Relaxed structures: VMn2Se3

One point defect at a time was put into VMn2Se3: Se vacancy (next to 3 Mn and 1 V); Se vacancy (next to 2 Mn and 2 V); Mn interstitial. The perfect cell has 24 atoms. Its lattice was held, and the atoms relaxed.

VMn2Se3 (Pm), spin-polarized, relaxed in rVV10:
{"group": "Pm", "cell": {"a": 7.1, "b": 3.571, "c": 9.773, "beta": 100.69}, "sites": [["Mn", "1a", 0.052, 0, 0.4185], ["Mn", "1a", 0.6109, 0, 0.082], ["Mn", "1b", 0.3888, 0.5, 0.918], ["Mn", "1b", 0.9484, 0.5, 0.5812], ["Se", "1a", 0.565, 0, 0.8244], ["Se", "1a", 0.7164, 0, 0.4793], ["Se", "1a", 0.9579, 0, 0.1667], ["Se", "1b", 0.0417, 0.5, 0.833], ["Se", "1b", 0.2841, 0.5, 0.5208], ["Se", "1b", 0.4349, 0.5, 0.1757], ["V", "1a", 0.2092, 0, 0.7085], ["V", "1b", 0.7908, 0.5, 0.2917]]}

A neutral Se vacancy (next to 3 Mn and 1 V) in VMn2Se3 (Pm), 24-atom cell, spin-polarized, relaxed in rVV10:
23
Lattice="0 -7.1414 0 7.0893 -3.5707 0.384 -2.3293 3.5707 9.4909" pbc="T T T"
Mn 4.147 -4.463 1.007
Mn 4.082 -8.034 1.118
Se 2.66 -6.215 1.807
Se 2.66 -2.712 1.807
Se 6.348 -8.034 1.934
Se 6.436 -4.463 1.937
V 4.914 -6.161 3.08
V 4.914 -2.766 3.08
Mn -0.606 -4.463 3.976
Mn -0.552 -0.893 3.991
Se 3.987 -0.893 4.78
Se 3.921 -4.463 4.852
Se 0.806 -6.212 5.12
Se 0.806 -2.715 5.12
Mn 5.355 -6.222 5.897
Mn 5.355 -2.704 5.897
V -0.261 -4.463 6.814
V -0.211 -0.893 6.789
Se -1.641 -2.654 7.948
Se -1.641 0.869 7.948
Se 2.03 -0.893 8.049
Mn 0.764 -3.001 8.754
Mn 0.764 1.215 8.754

A neutral Se vacancy (next to 2 Mn and 2 V) in VMn2Se3 (Pm), 24-atom cell, spin-polarized, relaxed in rVV10:
23
Lattice="0 -7.1414 0 7.0893 -3.5707 0.384 -2.3293 3.5707 9.4909" pbc="T T T"
Mn 4.111 -8.034 1.004
Mn 4.367 -4.463 1.319
Se 2.606 -6.257 1.765
Se 2.606 -2.67 1.765
Se 6.346 -8.034 2.043
V 4.709 -6.428 3.188
V 4.709 -2.498 3.188
Mn 6.258 -4.463 3.588
Mn -0.688 -4.463 4.103
Se 3.866 -4.463 4.733
Se 0.742 -2.621 4.951
Se 0.742 0.835 4.951
Se 3.986 -0.893 5.097
Mn 5.45 -6.008 5.888
Mn 5.45 -2.918 5.888
V -0.094 -4.463 6.819
V -0.077 -0.893 6.846
Se -1.556 -2.693 7.938
Se -1.556 0.908 7.938
Se 2.14 -4.463 8.015
Se 2.249 -0.893 8.215
Mn 0.718 -2.651 8.844
Mn 0.718 0.865 8.844

A neutral Mn interstitial in VMn2Se3 (Pm), 24-atom cell, spin-polarized, relaxed in rVV10:
25
Lattice="0 -7.1414 0 7.0893 -3.5707 0.384 -2.3293 3.5707 9.4909" pbc="T T T"
Mn 4.014 -8.073 1.176
Mn 4.014 -4.425 1.176
Se 2.636 -6.249 1.953
Se 2.519 -2.678 1.99
Se 6.357 -7.989 2.057
Se 6.357 -4.508 2.057
V 4.868 -2.678 3.102
V 4.842 -6.249 3.19
Mn -0.632 -4.609 4.128
Mn -0.632 -0.747 4.128
Se 3.917 -4.488 4.902
Se 3.917 -0.868 4.902
Se 0.899 -6.249 5.183
Se 0.701 -2.678 5.174
Mn 5.366 -6.249 5.94
Mn 5.219 -2.678 6.064
V -0.155 -4.616 6.882
V -0.155 -0.74 6.882
Se -1.552 -2.678 7.977
Se -1.651 0.893 8.124
Se 2.109 -4.473 8.153
Se 2.109 -0.883 8.153
Mn 0.677 -2.678 8.98
Mn 0.608 0.893 9.041
Mn 3.368 -6.249 9.746
